Relaxed structures: Pd2Al3

In Pd2Al3, every Al atom was replaced by Ga or Tl. Each began in the structure of Pd2Al3, and the atoms and the lattice relaxed within its symmetry.

Pd2Al3 (P-3m1), relaxed in HSE12s (our DFT code):
{"group": "P-3m1", "cell": {"a": 4.206, "c": 5.164}, "sites": [["Al", "1a", 0, 0, 0], ["Al", "2d", "1/3", "2/3", 0.6451], ["Pd", "2d", "1/3", "2/3", 0.1562]]}

Pd2Ga3 (P-3m1), relaxed in LDA (VASP):
{"group": "P-3m1", "cell": {"a": 4.203, "c": 5.119}, "sites": [["Ga", "1a", 0, 0, 0], ["Ga", "2d", "1/3", "2/3", 0.6381], ["Pd", "2d", "1/3", "2/3", 0.1502]]}

Pd2Ga3 (P-3m1), relaxed in r2SCAN-L (VASP):
{"group": "P-3m1", "cell": {"a": 4.277, "c": 5.226}, "sites": [["Ga", "1a", 0, 0, 0], ["Ga", "2d", "1/3", "2/3", 0.6402], ["Pd", "2d", "1/3", "2/3", 0.152]]}

Pd2Ga3 (P-3m1), relaxed in HSE12s (our DFT code):
{"group": "P-3m1", "cell": {"a": 4.243, "c": 5.199}, "sites": [["Ga", "1a", 0, 0, 0], ["Ga", "2d", "1/3", "2/3", 0.6387], ["Pd", "2d", "1/3", "2/3", 0.1518]]}

Pd2Tl3 (P-3m1), relaxed in LDA (VASP):
{"group": "P-3m1", "cell": {"a": 4.649, "c": 5.573}, "sites": [["Pd", "2d", "1/3", "2/3", 0.139], ["Tl", "1a", 0, 0, 0], ["Tl", "2d", "1/3", "2/3", 0.6401]]}

Pd2Tl3 (P-3m1), relaxed in r2SCAN-L (VASP):
{"group": "P-3m1", "cell": {"a": 4.814, "c": 5.724}, "sites": [["Pd", "2d", "1/3", "2/3", 0.1377], ["Tl", "1a", 0, 0, 0], ["Tl", "2d", "1/3", "2/3", 0.6405]]}

Pd2Tl3 (P-3m1), relaxed in HSE12s (our DFT code):
{"group": "P-3m1", "cell": {"a": 4.743, "c": 5.682}, "sites": [["Pd", "2d", "1/3", "2/3", 0.1392], ["Tl", "1a", 0, 0, 0], ["Tl", "2d", "1/3", "2/3", 0.6413]]}

Pd2Ga3 (P-3m1), held on the lattice of Pd2Al3, relaxed in r2SCAN (our DFT code):
{"group": "P-3m1", "cell": {"a": 4.219, "c": 5.158}, "sites": [["Ga", "1a", 0, 0, 0], ["Ga", "2d", "1/3", "2/3", 0.6383], ["Pd", "2d", "1/3", "2/3", 0.1522]]}

Pd2Ga3 (P-3m1), held on the lattice of Pd2Al3, relaxed in PBEsol (our DFT code):
{"group": "P-3m1", "cell": {"a": 4.208, "c": 5.145}, "sites": [["Ga", "1a", 0, 0, 0], ["Ga", "2d", "1/3", "2/3", 0.638], ["Pd", "2d", "1/3", "2/3", 0.1508]]}

Pd2Ga3 (P-3m1), held on the lattice of Pd2Al3, relaxed in LDA (VASP):
{"group": "P-3m1", "cell": {"a": 4.18, "c": 5.112}, "sites": [["Ga", "1a", 0, 0, 0], ["Ga", "2d", "1/3", "2/3", 0.6381], ["Pd", "2d", "1/3", "2/3", 0.1511]]}

Pd2Ga3 (P-3m1), held on the lattice of Pd2Al3, relaxed in r2SCAN-L (VASP):
{"group": "P-3m1", "cell": {"a": 4.225, "c": 5.174}, "sites": [["Ga", "1a", 0, 0, 0], ["Ga", "2d", "1/3", "2/3", 0.6394], ["Pd", "2d", "1/3", "2/3", 0.1528]]}

Pd2Ga3 (P-3m1), held on the lattice of Pd2Al3, relaxed in HSE06 (our DFT code):
{"group": "P-3m1", "cell": {"a": 4.214, "c": 5.164}, "sites": [["Ga", "1a", 0, 0, 0], ["Ga", "2d", "1/3", "2/3", 0.6383], ["Pd", "2d", "1/3", "2/3", 0.1516]]}

Pd2Ga3 (P-3m1), held on the lattice of Pd2Al3, relaxed in HSE12s (our DFT code):
{"group": "P-3m1", "cell": {"a": 4.206, "c": 5.164}, "sites": [["Ga", "1a", 0, 0, 0], ["Ga", "2d", "1/3", "2/3", 0.6387], ["Pd", "2d", "1/3", "2/3", 0.1527]]}
